Relaxed structures: ScCoSn4

One point defect at a time was put into ScCoSn4: Sn vacancy (site 1 of 2); Sc-on-Sn antisite (site 2 of 2); H interstitial. The perfect cell has 24 atoms. Its lattice was held, and the atoms relaxed.

ScCoSn4 (Fmmm), relaxed in r2SCAN:
{"group": "Fmmm", "cell": {"a": 9.037, "b": 9.037, "c": 12.746}, "sites": [["Co", "8f", 0.25, 0.25, 0.25], ["Sc", "8e", 0.25, 0.25, 0], ["Sn", "16m", 0, 0.1671, 0.1478], ["Sn", "16n", 0.1672, 0, 0.3523]]}

ScCoSn4 (Fmmm), relaxed in PBEsol:
{"group": "Fmmm", "cell": {"a": 8.997, "b": 8.997, "c": 12.522}, "sites": [["Co", "8f", 0.25, 0.25, 0.25], ["Sc", "8e", 0.25, 0.25, 0], ["Sn", "16m", 0, 0.1667, 0.1462], ["Sn", "16n", 0.1666, 0, 0.3538]]}

A neutral Sn vacancy (site 1 of 2) in ScCoSn4 (Fmmm), 24-atom cell, relaxed in r2SCAN:
23
Lattice="3.1949 3.1949 -6.3732 3.1949 3.1949 6.3732 6.3899 -6.3899 0" pbc="T T T"
Sn 8.517 -1.067 -4.372
Co 9.519 -3.062 -2.991
Co 6.523 -0.066 -2.991
Sn 5.232 2.037 -2.206
Sn 4.224 -1.063 -1.956
Sn 2.131 1.029 -1.956
Sn 10.695 -1.015 -1.837
Sn 8.57 1.11 -1.837
Sn 7.451 -2.133 -1.711
Sc 6.35 -6.216 -0.03
Sc 3.368 -3.235 -0.03
Sc 6.248 0.164 -0.03
Sc 3.359 3.053 -0.03
Sn 7.481 -2.104 1.707
Sn 4.22 -1.157 1.914
Sn 10.769 -1.055 1.853
Sn 2.038 1.025 1.914
Sn 8.53 1.184 1.853
Sn 5.173 1.978 2.013
Co 9.544 -3.186 3.095
Co 6.399 -0.041 3.095
Sn 8.541 -1.044 4.326
Sn 4.214 1.019 4.715

A neutral Sn vacancy (site 1 of 2) in ScCoSn4 (Fmmm), 24-atom cell, relaxed in PBEsol:
23
Lattice="3.181 3.181 -6.2608 3.181 3.181 6.2608 6.3619 -6.3619 0" pbc="T T T"
Sn 8.496 -1.047 -4.396
Co 9.46 -3.053 -3.032
Co 6.49 -0.083 -3.032
Sn 5.152 1.971 -2.249
Sn 4.23 -1.073 -1.884
Sn 2.108 1.049 -1.884
Sn 10.617 -1.024 -1.779
Sn 8.519 1.074 -1.779
Sn 7.428 -2.115 -1.683
Sc 3.2 -3.149 0.023
Sc 0.032 0.019 0.023
Sc 6.218 0.198 -0.033
Sc 3.379 3.037 -0.033
Sn 7.466 -2.077 1.693
Sn 10.665 -1.053 1.811
Sn 8.49 1.122 1.811
Sn 4.251 -1.107 1.866
Sn 2.074 1.07 1.866
Sn 5.28 2.099 1.965
Co 9.507 -3.172 3.11
Co 6.37 -0.036 3.11
Sn 8.484 -1.059 4.394
Sn 4.17 0.989 4.543

A neutral Sc-on-Sn antisite (site 2 of 2) in ScCoSn4 (Fmmm), 24-atom cell, relaxed in r2SCAN:
24
Lattice="3.1949 3.1949 -6.3732 3.1949 3.1949 6.3732 6.3899 -6.3899 0" pbc="T T T"
Sn 4.332 1.008 -4.563
Sn 8.394 -1.123 -4.52
Co 3.238 3.149 -3.265
Co 6.398 0.021 -3.045
Sn 7.447 -2.162 -1.961
Sn 4.208 -1.013 -1.989
Sn 10.621 -1.036 -1.991
Sn 2.117 1.078 -1.903
Sn 5.309 2.147 -1.865
Sn 8.519 1.066 -1.485
Sc 9.548 -3.137 -0.033
Sc 3.409 -2.959 -0.043
Sc 6.154 -0.214 -0.043
Sn 10.677 -1.093 1.848
Sn 2.162 1.033 1.829
Sn 5.381 2.058 1.811
Sn 7.513 -2.004 1.853
Sc 8.471 1.114 1.902
Sn 4.333 -1.138 2.14
Co 3.241 3.152 3.108
Co 6.369 -0.008 3.329
Sn 8.552 -1.057 4.412
Sn 4.243 1.081 4.508
Sc 9.527 -3.158 6.34

A neutral Sc-on-Sn antisite (site 2 of 2) in ScCoSn4 (Fmmm), 24-atom cell, relaxed in PBEsol:
24
Lattice="3.181 3.181 -6.2608 3.181 3.181 6.2608 6.3619 -6.3619 0" pbc="T T T"
Sn 4.305 1.007 -4.502
Sn 8.386 -1.096 -4.444
Co 3.224 3.135 -3.2
Co 6.369 0.02 -3.009
Sn 7.41 -2.152 -1.907
Sn 4.195 -1.013 -1.949
Sn 10.584 -1.041 -1.95
Sn 2.113 1.068 -1.835
Sn 5.29 2.134 -1.801
Sn 8.477 1.066 -1.462
Sc 9.514 -3.095 -0.028
Sc 3.394 -2.964 -0.039
Sc 6.145 -0.213 -0.039
Sc 12.639 0.029 -0.028
Sn 7.458 -2.024 1.817
Sn 10.625 -1.082 1.815
Sn 2.157 1.024 1.757
Sc 8.443 1.101 1.843
Sn 5.355 2.057 1.758
Sn 4.294 -1.113 2.074
Co 3.227 3.138 3.061
Co 6.342 -0.007 3.252
Sn 8.514 -1.048 4.354
Sn 4.228 1.072 4.46

A neutral H interstitial in ScCoSn4 (Fmmm), 24-atom cell, relaxed in r2SCAN:
{"group": "Cmm2", "cell": {"a": 9.037, "b": 12.746, "c": 9.037}, "sites": [["Co", "4c", 0.25, 0.25, 0.0059], ["Co", "4c", 0.25, 0.25, 0.504], ["H", "2a", 0, 0, 0.0622], ["Sc", "4d", 0.214, 0, 0.9997], ["Sc", "4d", 0.2467, 0.5, 0.505], ["Sn", "4e", 0, 0.1462, 0.5796], ["Sn", "4e", 0, 0.1665, 0.9127], ["Sn", "4e", 0, 0.3517, 0.4208], ["Sn", "4e", 0, 0.3656, 0.0902], ["Sn", "8f", 0.1667, 0.1485, 0.2556], ["Sn", "8f", 0.1675, 0.3541, 0.7547]]}

A neutral H interstitial in ScCoSn4 (Fmmm), 24-atom cell, relaxed in PBEsol:
{"group": "Cmm2", "cell": {"a": 8.997, "b": 12.522, "c": 8.997}, "sites": [["Co", "4c", 0.25, 0.25, 0.0053], ["Co", "4c", 0.25, 0.25, 0.5035], ["H", "2a", 0, 0, 0.0673], ["Sc", "4d", 0.2164, 0, 0.9998], ["Sc", "4d", 0.2462, 0.5, 0.5042], ["Sn", "4e", 0, 0.1444, 0.5814], ["Sn", "4e", 0, 0.164, 0.913], ["Sn", "4e", 0, 0.3528, 0.4199], ["Sn", "4e", 0, 0.3668, 0.09], ["Sn", "8f", 0.1663, 0.147, 0.2551], ["Sn", "8f", 0.1672, 0.3555, 0.7543]]}
